Computed properties of Zr4TeSe7 (P3m1)

This crystal was derived from ZrTe2 (P-3m1) by replacing 87.5% of the Te by Se in an ordered pattern.

Method
We optimised the atoms and lattice with plane-wave r2SCAN+D3(BJ) in our DFT code, keeping the symmetry. We then ran the hybrid HSE06+D3(BJ) (VASP) on the result. For comparison we relaxed it with rVV10 (our DFT code).

Computing times, on virtual CPUs of a shared AMD EPYC server
Method | k-points | One run
r2SCAN+D3(BJ) (our DFT code) | 5×5×5 | 1.8 min on 1 CPU
rVV10 (our DFT code) | 5×5×5 | 69 s on 1 CPU
r2SCAN+rVV10 (VASP) | 5×5×5 | not given
HSE06+D3(BJ) (VASP) | 6×6×6 | not given
One run is the wall time to compute the 12-atom cell from scratch, at fixed geometry with those k-points, plus any analysis of its bands, orbitals and charges, which differs between methods. HSE06+D3(BJ) (VASP) takes its exact exchange from every second k-point along each axis.

Spin-orbit coupling is left out of the properties listed below, though the crystal holds Te.

Structure
data_Zr4TeSe7
_symmetry_space_group_name_H-M 'P3m1'
_symmetry_Int_Tables_number 156
_cell_length_a 7.62
_cell_length_b 7.62
_cell_length_c 6.294
_cell_angle_alpha 90
_cell_angle_beta 90
_cell_angle_gamma 120
loop_
_atom_site_label
_atom_site_fract_x
_atom_site_fract_y
_atom_site_fract_z
Zr1 0.3293 0.1647 0.0073
Zr2 0.3333 0.6667 0.9977
Se1 0 0 0.256
Se2 0.0008 0.5004 0.2486
Se3 0.1662 0.3325 0.7551
Te1 0.6667 0.3333 0.7136

Properties
Property | r2SCAN+D3(BJ) | HSE06+D3(BJ) | rVV10
Band gap (eV) | 0.39 | 0.73 | 0.09
Formation energy (eV/atom) | −1.508 | n/a | −1.251
Volume per atom (Å³) | 26.38 | n/a | 26.88
Bulk modulus (GPa) | n/a | n/a | 33
Shear modulus (GPa) | n/a | n/a | 21

In r2SCAN+D3(BJ) the gap is indirect; the valence edge is mainly Se p and Te p; the conduction edge is mainly Zr d.

Stability
At 0 K, r2SCAN+D3(BJ) finds no imaginary vibration at the zone centre. Its r2SCAN+D3(BJ) energy of mixing from ZrTe2 and ZrSe2 in the P-3m1 structure is +5 meV/atom.